Relaxed structures: MgSe2O5

A uniaxial stress strained MgSe2O5 along [001]. Positive strain is tensile. The atoms and the rest of the lattice relaxed, so that the only stress is the imposed one.

MgSe2O5 (C2/c), -2.4% uniaxial strain along [001], relaxed in PBEsol (VASP):
{"group": "C2/c", "cell": {"a": 7.932, "b": 10.692, "c": 5.44, "beta": 115.24}, "sites": [["Mg", "4e", 0, 0.4166, 0.75], ["O", "4e", 0, 0.0742, 0.75], ["O", "8f", 0.1495, 0.4368, 0.166], ["O", "8f", 0.1841, 0.2879, 0.7147], ["Se", "8f", 0.1561, 0.1379, 0.6093]]}

MgSe2O5 (C2/c), -1.2% uniaxial strain along [001], relaxed in PBEsol (VASP):
{"group": "C2/c", "cell": {"a": 7.932, "b": 10.674, "c": 5.507, "beta": 115.64}, "sites": [["Mg", "4e", 0, 0.4175, 0.75], ["O", "4e", 0, 0.074, 0.75], ["O", "8f", 0.1488, 0.4365, 0.1648], ["O", "8f", 0.185, 0.2886, 0.7174], ["Se", "8f", 0.1559, 0.1385, 0.6123]]}

MgSe2O5 (C2/c), +1.2% uniaxial strain along [001], relaxed in PBEsol (VASP):
{"group": "C2/c", "cell": {"a": 7.936, "b": 10.639, "c": 5.641, "beta": 116.43}, "sites": [["Mg", "4e", 0, 0.4194, 0.75], ["O", "4e", 0, 0.0736, 0.75], ["O", "8f", 0.1475, 0.4359, 0.1625], ["O", "8f", 0.1865, 0.2898, 0.7231], ["Se", "8f", 0.1555, 0.1398, 0.6182]]}

MgSe2O5 (C2/c), +2.4% uniaxial strain along [001], relaxed in PBEsol (VASP):
{"group": "C2/c", "cell": {"a": 7.941, "b": 10.621, "c": 5.708, "beta": 116.83}, "sites": [["Mg", "4e", 0, 0.4204, 0.75], ["O", "4e", 0, 0.0734, 0.75], ["O", "8f", 0.1468, 0.4355, 0.1615], ["O", "8f", 0.1872, 0.2905, 0.7263], ["Se", "8f", 0.1552, 0.1405, 0.6211]]}

MgSe2O5 (C2/c), +2.4% uniaxial strain along [001], other dimensions held, relaxed in PBEsol (VASP):
{"group": "C2/c", "cell": {"a": 7.97, "b": 10.656, "c": 5.708, "beta": 116.57}, "sites": [["Mg", "4e", 0, 0.42, 0.75], ["O", "4e", 0, 0.0732, 0.75], ["O", "8f", 0.147, 0.4357, 0.1602], ["O", "8f", 0.1862, 0.2897, 0.7259], ["Se", "8f", 0.1561, 0.14, 0.6226]]}
